Monoclinic RbKFeF5 from first principles

The starting structure is that of K2FeF5 (C2/m), with the K on one of its sites replaced by Rb.

Method
VASP relaxed the atoms and the lattice in PBE+U, with PBE PAW potentials (F, K_sv, Fe_pv, Rb_sv), a 520 eV cutoff, Gaussian smearing of 0.05 eV, U = 5.3 eV on Fe d and 4×4×4 k-points along the computed cell's own vectors. r2SCAN was run once at that geometry, with no U, from the same starting spins. The spins are collinear and spin–orbit coupling is left out, so no moment has an orbital part. An atom's moment is the part within a sphere round it, so the atoms' moments needn't add up to the cell's. In a test, such moments on V to Ni lay typically 0.2 to 0.4 μB from measured ordered moments. In a test, a search of spin orders like the one below ended with antiparallel spins for three in four known antiferromagnets, and with parallel ones for seven in eight ferromagnets.

Computing times, on virtual CPUs of a shared Intel Xeon server
Method | k-points | Work | Runs | Total CPU time
PBE+U (VASP) | 4×4×4 | 1 cell of 16 atoms, relaxed | 5 | 2.5 h
r2SCAN (VASP) | 4×4×4 | 1 cell of 16 atoms, fixed geometry | 1 | 81 min
A total includes any relaxation, mostly from another method's geometry, and further runs for band edges, spin states, other properties or references, whose cells and meshes can differ.

The PBE+U formation energy is against the pure elements, each relaxed by the same method but with no U on Fe. It includes the fitted corrections of Wang et al. (2021) that the Materials Project uses: −0.462 eV for each F and −2.256 eV for each Fe. In a test on known compounds, such values lay typically 0.05 eV per atom from measured enthalpies, and over 0.18 in one case of ten. It doesn't show whether the crystal is stable against other compounds.

Structure
The crystal is monoclinic (C2/m). Its 16-atom cell in JSON:
{"lattice_angstrom": [[6.8026, -2.948, 0.0776], [6.8026, 2.948, 0.0776], [-3.5242, 0.0, 6.6677]], "species": ["F", "F", "F", "F", "F", "F", "F", "F", "F", "F", "K", "K", "Fe", "Fe", "Rb", "Rb"], "fractional": [[0.5, 0.0, 0.5], [0.0, 0.5, 0.5], [0.9377, 0.9377, 0.6697], [0.0623, 0.0623, 0.3303], [0.6584, 0.6584, 0.6874], [0.3416, 0.3416, 0.3126], [0.6201, 0.0889, 0.9111], [0.0889, 0.6201, 0.9111], [0.3799, 0.9111, 0.0889], [0.9111, 0.3799, 0.0889], [0.8335, 0.8335, 0.2211], [0.1665, 0.1665, 0.7789], [0.8073, 0.8073, 0.7116], [0.1927, 0.1927, 0.2884], [0.5266, 0.5266, 0.2531], [0.4734, 0.4734, 0.7469]]}

Spin moments in μB, in the same order of atoms:
PBE+U: 0.00 0.00 0.09 −0.09 0.08 −0.08 0.10 0.10 −0.10 −0.10 0.00 0.00 4.40 −4.40 0.00 0.00
r2SCAN: 0.00 0.00 0.12 −0.12 0.11 −0.11 0.13 0.13 −0.13 −0.13 0.00 0.00 4.25 −4.25 0.00 0.00

Results
Property | Method and value
Net spin moment of the 16-atom cell | PBE+U gives 0.00 μB, r2SCAN gives 0.00 μB
Formation energy | PBE+U gives −2.924 eV/atom
Volume | PBE+U gives 16.82 Å³ per atom

In PBE+U the state given has antiparallel spins that cancel, and a gap at the computed k-points. Its spins started with sizes of 5 μB on Fe. The crystal was first relaxed from a start with parallel spins, and one other pattern of signs was then tried at that geometry. That lay 29 meV per atom of Fe below the first state, so it was relaxed in its turn and is the one given. The first had parallel spins, with a net moment of 10.00 μB for this cell. An order that wasn't tried may lie lower. The relaxation kept the symmetry of the atoms and their starting spins. Any distortions of under 0.02 Å were then averaged out.